Relaxed structures: BaSrMg2Ag2

The Sr and Ba atoms of BaSrMg2Ag2 were arranged in different patterns on the sites that they share. All patterns used one cell of 12 atoms with 4 of these sites, and the atoms and the lattice relaxed.

BaSrMg2Ag2 (Cmmm), relaxed in PBEsol (VASP):
{"group": "Cmmm", "cell": {"a": 6.525, "b": 16.124, "c": 6.575}, "sites": [["Ag", "4i", 0, 0.3915, 0], ["Ag", "4j", 0, 0.1012, 0.5], ["Ba", "4j", 0, 0.3258, 0.5], ["Mg", "8o", 0.2493, 0.5, 0.2446], ["Sr", "4i", 0, 0.1707, 0]]}

BaSrMg2Ag2 (Cmcm), relaxed in PBEsol (VASP):
{"group": "Cmcm", "cell": {"a": 6.537, "b": 16.206, "c": 6.52}, "sites": [["Ag", "4c", 0, 0.1415, 0.25], ["Ag", "4c", 0, 0.3525, 0.25], ["Ba", "4c", 0, 0.4259, 0.75], ["Mg", "8d", 0.25, 0.25, 0], ["Sr", "4c", 0, 0.0807, 0.75]]}
